Crystal record: LaYCu2 (Fm-3m)

LaYCu2 was built from LaYAg2 (Fm-3m) by replacing Ag by Cu.

How was it computed?
The geometry is from r2SCAN (our DFT code, 500 eV cutoff) under symmetry constraints. Values from PBEsol (our DFT code) follow a separate relaxation.

Computing times, on virtual CPUs of a shared Intel Xeon server
Method | k-points | One run
r2SCAN (our DFT code) | 9×9×9 | 24 s on 1 CPU
PBEsol (our DFT code) | 9×9×9 | 25 s on 1 CPU
MS-B86bl (VASP) | 9×9×9 | not given
r2SCAN+SOC (our DFT code) | 9×9×9 | 57 s on 1 CPU
HSE06 (our DFT code) | 7×7×7 | 44 s on 4 CPUs
One run is the wall time to compute the 4-atom cell from scratch, at fixed geometry with those k-points, plus any analysis of its bands, orbitals and charges, which differs between methods.

The plasma energy is the unscreened one, from the bands' slopes on the Fermi surface, which was sampled on a fine grid of its own, and not on the k-mesh. It is not the plasmon's energy, which is shifted by transitions between bands. Among metals that have been measured, Drude fits to optical data mostly come within 10% of such values for simple and noble metals. They are up to about 40% lower for transition metals and their compounds, and lower still for strongly correlated ones. The product ρλ of resistivity and mean free path follows from the Fermi surface alone, which was sampled on a fine grid of its own, and not on the k-mesh. It assumes one mean free path λ for all electrons, and gives neither ρ nor λ by itself. The smaller it is, the less resistivity a thin film's or wire's surfaces add. As a guide to real films it is rough: among metals that have been measured, fits to resistivity against thickness match it for some, and are larger for most, at times tenfold.

Where are the atoms?
The crystal is cubic (Fm-3m). Its primitive cell in extended XYZ format, in Å:
4
Lattice="0 3.5636 3.5636 3.5636 0 3.5636 3.5636 3.5636 0" pbc="T T T"
Y 3.564 3.564 3.564
Cu 1.782 1.782 1.782
Cu 5.345 5.345 5.345
La 0 0 0

What does the calculation predict?
Method | Formation energy (eV/atom) | Volume per atom (Å³) | Drude plasma energy (mean over directions), in eV | Resistivity times mean free path, ρλ (mean over directions), in 10⁻¹⁶ Ω m²
r2SCAN | −0.154 | 22.63 | 5.01 | 11.6
PBEsol | −0.127 | 21.73 | 4.80 | 11.6

It has no band gap in r2SCAN, and the states at the Fermi level are mainly La d and Y d. It has none in HSE06 either.

What is known of its stability?
At 0 K, PBEsol finds an imaginary vibration in a supercell of 32 atoms, which may only come from too few k-points.